Relaxed structures: Ta2VRh

In Ta2VRh, every Ta atom was replaced by Ti, Zr or Nb. Each began in the structure of Ta2VRh, and the atoms and the lattice relaxed within its symmetry.

Ta2VRh (P4/mmm), relaxed in AM05 (Quantum ESPRESSO):
{"group": "P4/mmm", "cell": {"a": 3.133, "c": 6.264}, "sites": [["Rh", "1d", 0.5, 0.5, 0.5], ["Ta", "2g", 0, 0, 0.2416], ["V", "1c", 0.5, 0.5, 0]]}

Ta2VRh (P4/mmm), relaxed in optPBE-vdW (VASP):
{"group": "P4/mmm", "cell": {"a": 3.173, "c": 6.355}, "sites": [["Rh", "1d", 0.5, 0.5, 0.5], ["Ta", "2g", 0, 0, 0.2405], ["V", "1c", 0.5, 0.5, 0]]}

Ta2VRh (P4/mmm), relaxed in HSE06 (our DFT code):
{"group": "P4/mmm", "cell": {"a": 3.138, "c": 6.317}, "sites": [["Rh", "1d", 0.5, 0.5, 0.5], ["Ta", "2g", 0, 0, 0.2396], ["V", "1c", 0.5, 0.5, 0]]}

Ta2VRh (P4/mmm), relaxed in LDA (SIESTA):
{"group": "P4/mmm", "cell": {"a": 3.111, "c": 6.217}, "sites": [["Rh", "1d", 0.5, 0.5, 0.5], ["Ta", "2g", 0, 0, 0.2412], ["V", "1c", 0.5, 0.5, 0]]}

Ti2VRh (P4/mmm), relaxed in PBEsol (our DFT code):
{"group": "P4/mmm", "cell": {"a": 3.028, "c": 6.275}, "sites": [["Rh", "1d", 0.5, 0.5, 0.5], ["Ti", "2g", 0, 0, 0.2483], ["V", "1c", 0.5, 0.5, 0]]}

Ti2VRh (P4/mmm), relaxed in optPBE-vdW (VASP):
{"group": "P4/mmm", "cell": {"a": 3.069, "c": 6.364}, "sites": [["Rh", "1d", 0.5, 0.5, 0.5], ["Ti", "2g", 0, 0, 0.2477], ["V", "1c", 0.5, 0.5, 0]]}

Ti2VRh (P4/mmm), relaxed in HSE06 (our DFT code):
{"group": "P4/mmm", "cell": {"a": 3.017, "c": 6.411}, "sites": [["Rh", "1d", 0.5, 0.5, 0.5], ["Ti", "2g", 0, 0, 0.2499], ["V", "1c", 0.5, 0.5, 0]]}

Zr2VRh (P4/mmm), relaxed in PBEsol (our DFT code):
{"group": "P4/mmm", "cell": {"a": 3.239, "c": 6.581}, "sites": [["Rh", "1d", 0.5, 0.5, 0.5], ["V", "1c", 0.5, 0.5, 0], ["Zr", "2g", 0, 0, 0.2513]]}

Zr2VRh (P4/mmm), relaxed in optPBE-vdW (VASP):
{"group": "P4/mmm", "cell": {"a": 3.285, "c": 6.681}, "sites": [["Rh", "1d", 0.5, 0.5, 0.5], ["V", "1c", 0.5, 0.5, 0], ["Zr", "2g", 0, 0, 0.2508]]}

Zr2VRh (P4/mmm), relaxed in HSE06 (our DFT code):
{"group": "P4/mmm", "cell": {"a": 3.229, "c": 6.756}, "sites": [["Rh", "1d", 0.5, 0.5, 0.5], ["V", "1c", 0.5, 0.5, 0], ["Zr", "2g", 0, 0, 0.2516]]}

Nb2VRh (P4/mmm), relaxed in AM05 (Quantum ESPRESSO):
{"group": "P4/mmm", "cell": {"a": 3.133, "c": 6.259}, "sites": [["Nb", "2g", 0, 0, 0.2411], ["Rh", "1d", 0.5, 0.5, 0.5], ["V", "1c", 0.5, 0.5, 0]]}

Nb2VRh (P4/mmm), relaxed in optPBE-vdW (VASP):
{"group": "P4/mmm", "cell": {"a": 3.175, "c": 6.349}, "sites": [["Nb", "2g", 0, 0, 0.2402], ["Rh", "1d", 0.5, 0.5, 0.5], ["V", "1c", 0.5, 0.5, 0]]}

Nb2VRh (P4/mmm), relaxed in HSE06 (our DFT code):
{"group": "P4/mmm", "cell": {"a": 3.138, "c": 6.296}, "sites": [["Nb", "2g", 0, 0, 0.2392], ["Rh", "1d", 0.5, 0.5, 0.5], ["V", "1c", 0.5, 0.5, 0]]}

Nb2VRh (P4/mmm), relaxed in LDA (SIESTA):
{"group": "P4/mmm", "cell": {"a": 3.118, "c": 6.23}, "sites": [["Nb", "2g", 0, 0, 0.2407], ["Rh", "1d", 0.5, 0.5, 0.5], ["V", "1c", 0.5, 0.5, 0]]}

Zr2VRh (P4/mmm), held on the lattice of Ta2VRh, relaxed in r2SCAN (our DFT code):
{"group": "P4/mmm", "cell": {"a": 3.148, "c": 6.312}, "sites": [["Rh", "1d", 0.5, 0.5, 0.5], ["V", "1c", 0.5, 0.5, 0], ["Zr", "2g", 0, 0, 0.2492]]}

Zr2VRh (P4/mmm), held on the lattice of Ta2VRh, relaxed in PBEsol (our DFT code):
{"group": "P4/mmm", "cell": {"a": 3.134, "c": 6.265}, "sites": [["Rh", "1d", 0.5, 0.5, 0.5], ["V", "1c", 0.5, 0.5, 0], ["Zr", "2g", 0, 0, 0.2487]]}

Zr2VRh (P4/mmm), held on the lattice of Ta2VRh, relaxed in optPBE-vdW (VASP):
{"group": "P4/mmm", "cell": {"a": 3.173, "c": 6.355}, "sites": [["Rh", "1d", 0.5, 0.5, 0.5], ["V", "1c", 0.5, 0.5, 0], ["Zr", "2g", 0, 0, 0.2484]]}

Zr2VRh (P4/mmm), held on the lattice of Ta2VRh, relaxed in HSE06 (our DFT code):
{"group": "P4/mmm", "cell": {"a": 3.138, "c": 6.317}, "sites": [["Rh", "1d", 0.5, 0.5, 0.5], ["V", "1c", 0.5, 0.5, 0], ["Zr", "2g", 0, 0, 0.2489]]}
